CuIrAl4 (Pmmn)

CuIrAl4 was built from PtAl2 (Fm-3m) by replacing Pt by Ir, then making a 2 + 2 superlattice of Ir and Cu (110) planes.

How was it computed?
The geometry is from r2SCAN (VASP, 500 eV cutoff) under symmetry constraints. Values from the hybrid HSE06 (VASP), PBEsol (GPAW) and the machine-learned potential PET-OMAD-S follow a separate relaxation.

Computing times, on virtual CPUs of a shared Intel Xeon server
Method | k-points | One run
r2SCAN (VASP) | 8×6×4 | not given
r2SCAN (GPAW) | 8×6×4 | 2.6 min on 8 CPUs
PBEsol (GPAW) | 8×6×4 | 2.1 min on 4 CPUs
MS2 (GPAW) | 8×6×4 | 3.9 min on 6 CPUs
HSE12s (VASP) | 8×6×4 | not given
HSE06 (VASP) | 8×6×4 | not given
PET-OMAD-S | n/a | under 1 s on 1 CPU
One run is the wall time to compute the 12-atom cell from scratch, at fixed geometry with those k-points, plus any analysis of its bands, orbitals and charges, which differs between methods. HSE06 (VASP) takes its exact exchange from every second k-point along each axis.

HSE06 tends to make a metal's bands too wide and its moments too large, so a GGA is often nearer to measurement. The density of states is a broadened average over interpolated bands, and can be 20% or more from the value at the Fermi level itself.

Where are the atoms?
The crystal is orthorhombic, Pmmn (No. 59, origin choice 1), with a = 4.083 Å, b = 5.823 Å, c = 8.244 Å. Its sites are Al 4e (0, 0.252, 0.375), 4e (0, 0.248, 0.876); Cu 2a (0, 0, 0.621); Ir 2a (0, 0, 0.129).

What does the calculation predict?
Formation energy (eV/atom): r2SCAN gives −0.501, HSE06 gives −0.501, PBEsol gives −0.413, PET-OMAD-S gives −0.393
Volume per atom (Å³): r2SCAN gives 16.33, HSE06 gives 16.50, PBEsol gives 16.36, PET-OMAD-S gives 16.28
Bulk modulus (GPa): PET-OMAD-S gives 106
Density of states within 0.4 eV of E_F (states/eV per atom): r2SCAN gives 0.39, HSE06 gives 0.33, PBEsol gives 0.41

It has no band gap in r2SCAN. It has none in HSE12s or HSE06 either.

What is known of its stability?
At 0 K, PET-OMAD-S finds no imaginary vibration in a supercell of 48 atoms.